Relaxed structures: ZrSnS4

The amount of Ga in a sheet of ZrSnS4 was varied, by putting it in place of one Sn atom in cells of 36 and 24 atoms. In each cell the atoms and the in-plane lattice relaxed.

Ga substituting for Sn in a sheet of ZrSnS4, 16.7% Ga, relaxed in PBE (GPAW):
36
Lattice="10.8681 6.5041 0 -10.8681 6.5041 0 0 0 15.9518" pbc="T T F"
S -9.056 7.451 6.347
S -3.586 4.313 6.492
S -5.419 7.529 6.45
S -1.743 7.548 6.544
S 5.366 7.548 6.544
S 9.043 7.529 6.45
S -3.658 10.817 6.492
S 0.016 10.822 6.484
S 3.607 10.822 6.484
S 0.097 4.33 6.611
S 3.527 4.33 6.611
S 1.812 7.498 6.558
Ga 1.812 2.936 7.645
Sn -5.428 3.263 7.94
Zr -3.599 6.512 7.937
Zr 7.222 6.512 7.937
Sn -1.817 9.768 7.94
Zr -0.012 0.031 7.952
Sn -1.756 3.246 7.966
Sn 5.379 3.246 7.966
Zr -7.233 6.536 7.952
Sn 1.812 9.728 7.956
Zr 0.05 6.456 8.146
Zr 3.573 6.456 8.146
S 0.137 2.2 9.323
S 3.487 2.2 9.323
S -3.583 2.19 9.411
S -9.056 5.46 9.405
S -5.433 5.482 9.418
S 9.057 5.482 9.418
S -3.661 8.694 9.411
S -1.862 5.437 9.487
S 5.485 5.437 9.487
S -0.047 8.751 9.457
S 3.671 8.751 9.457
S 1.812 5.791 9.707

Ga substituting for Sn in a sheet of ZrSnS4, 25% Ga, relaxed in PBE (GPAW):
24
Lattice="7.1952 6.5205 0 -7.1952 6.5205 0 0 0 15.9518" pbc="T T F"
S -5.41 7.246 6.271
S -3.549 4.284 6.52
S -1.766 7.578 6.478
S 1.785 7.571 6.534
S 5.336 7.578 6.478
S -0.077 10.805 6.52
S 0.127 4.303 6.649
S 3.442 4.303 6.649
Zr 0.028 0.062 7.839
Zr -3.654 6.582 7.839
Sn -1.778 3.278 8.044
Zr -0.038 6.487 7.988
Zr 3.607 6.487 7.988
Sn -1.848 9.799 8.044
Sn 1.785 9.795 7.996
Ga 1.785 3.585 8.327
S 0.084 2.181 9.375
S -5.41 5.496 9.414
S -3.71 8.701 9.375
S -1.88 5.495 9.452
S 5.449 5.495 9.452
S -0.011 8.697 9.468
S 3.58 8.697 9.468
S 1.785 5.584 9.611
